Relaxed structures: Ba2HfRuO6

The amount of F in Ba2HfRuO6 was varied, by putting it in place of one O atom (next to 2 Ru) in cells of 20 and 10 atoms. In each cell the atoms and the lattice relaxed.

Ba2HfRuO6 (P4/mmm), spin-polarized, not the ground state, relaxed in r2SCAN (VASP):
{"group": "P4/mmm", "cell": {"a": 4.093, "c": 8.187}, "sites": [["Ba", "2h", 0.5, 0.5, 0.2573], ["Hf", "1a", 0, 0, 0], ["O", "2e", 0, 0.5, 0.5], ["O", "2f", 0, 0.5, 0], ["O", "2g", 0, 0, 0.2546], ["Ru", "1b", 0, 0, 0.5]]}

Ba2HfRuO6 (P4/mmm), spin-polarized, not the ground state, relaxed in PBEsol (VASP) (doubtful):
{"group": "P4/mmm", "cell": {"a": 4.058, "c": 8.138}, "sites": [["Ba", "2h", 0.5, 0.5, 0.258], ["Hf", "1a", 0, 0, 0], ["O", "2e", 0, 0.5, 0.5], ["O", "2f", 0, 0.5, 0], ["O", "2g", 0, 0, 0.255], ["Ru", "1b", 0, 0, 0.5]]}

F substituting for O (next to 2 Ru) in Ba2HfRuO6 (P4/mmm), 8.33% F, spin-polarized, not the ground state, relaxed in r2SCAN (VASP):
{"group": "Fmmm", "cell": {"a": 8.2, "b": 8.292, "c": 16.375}, "sites": [["Ba", "16n", 0.2493, 0, 0.1227], ["F", "4b", 0, 0, 0.5], ["Hf", "8c", 0, 0.25, 0.25], ["O", "4a", 0, 0, 0], ["O", "8e", 0.25, 0.25, 0], ["O", "8f", 0.25, 0.25, 0.25], ["O", "8i", 0, 0, 0.2499], ["O", "16m", 0, 0.2497, 0.1234], ["Ru", "8h", 0, 0.2358, 0]]}

F substituting for O (next to 2 Ru) in Ba2HfRuO6 (P4/mmm), 8.33% F, spin-polarized, not the ground state, relaxed in PBEsol (VASP):
{"group": "Fmmm", "cell": {"a": 8.131, "b": 8.241, "c": 16.279}, "sites": [["Ba", "16n", 0.2486, 0, 0.1229], ["F", "4b", 0, 0, 0.5], ["Hf", "8c", 0, 0.25, 0.25], ["O", "4a", 0, 0, 0], ["O", "8e", 0.25, 0.25, 0], ["O", "8f", 0.25, 0.25, 0.25], ["O", "8i", 0, 0, 0.25], ["O", "16m", 0, 0.2491, 0.1232], ["Ru", "8h", 0, 0.2357, 0]]}

F substituting for O (next to 2 Ru) in Ba2HfRuO6 (P4/mmm), 16.7% F, spin-polarized, not the ground state, relaxed in r2SCAN (VASP):
10
Lattice="4.0891 0 0 0 4.2018 0 0 0 8.2089" pbc="T T T"
Hf 0 0 0
O 2.045 0 0
O 0 2.101 0
O 0 0 2.063
Ba 2.045 2.101 2.066
Ru 0 0 4.104
O 2.045 0 4.104
F 0 2.101 4.104
O 0 0 6.146
Ba 2.045 2.101 6.142

F substituting for O (next to 2 Ru) in Ba2HfRuO6 (P4/mmm), 16.7% F, spin-polarized, not the ground state, relaxed in PBEsol (VASP) (doubtful):
10
Lattice="4.0209 0 0 0 4.1845 0 0 0 8.1916" pbc="T T T"
Hf 0 0 0
O 2.01 0 0
O 0 2.092 0
Ba 2.01 2.092 2.046
O 0 0 2.057
Ru 0 0 4.096
O 2.01 0 4.096
F 0 2.092 4.096
O 0 0 6.135
Ba 2.01 2.092 6.145
